Relaxed structures: WMoO6

Shear strain was applied to WMoO6 between [100] and [010]. The strain is the decrease of the right angle between them, in hundredths of a radian. Indices refer to the conventional cell of the ordered crystal (Pm). Only the atoms relaxed in the strained cells.

WMoO6 (Pm), +0.75% shear strain between [100] and [010], relaxed in rev-vdW-DF2 (VASP):
8
Lattice="3.8418 0.0144 0 0.014 3.7396 0 -1.7109 -0.0064 7.088" pbc="T T T"
O 0.973 1.874 0.376
W 0.899 1.874 2.087
O 2.92 1.881 2.334
O 1.059 0.004 2.596
O 1.054 1.874 4.481
O -0.789 3.736 4.76
Mo 1.297 3.743 5.022
O 1.181 3.743 6.695

WMoO6 (Pm), +1.5% shear strain between [100] and [010], relaxed in rev-vdW-DF2 (VASP):
8
Lattice="3.8418 0.0288 0 0.028 3.7396 0 -1.7109 -0.0128 7.088" pbc="T T T"
O 0.98 1.878 0.376
W 0.905 1.879 2.087
O 2.927 1.892 2.334
O 1.059 0.008 2.597
O 1.061 1.879 4.481
O -0.775 3.732 4.76
Mo 1.311 3.746 5.021
O 1.195 3.747 6.695

WMoO6 (Pm), +2.25% shear strain between [100] and [010], relaxed in rev-vdW-DF2 (VASP):
8
Lattice="3.8418 0.0432 0 0.0421 3.7396 0 -1.7109 -0.0192 7.088" pbc="T T T"
O 0.987 1.882 0.376
W 0.912 1.883 2.088
O 2.934 1.904 2.334
O 1.059 0.012 2.597
O 1.068 1.884 4.481
O -0.761 3.729 4.76
Mo 1.325 3.749 5.021
O 1.209 3.751 6.695
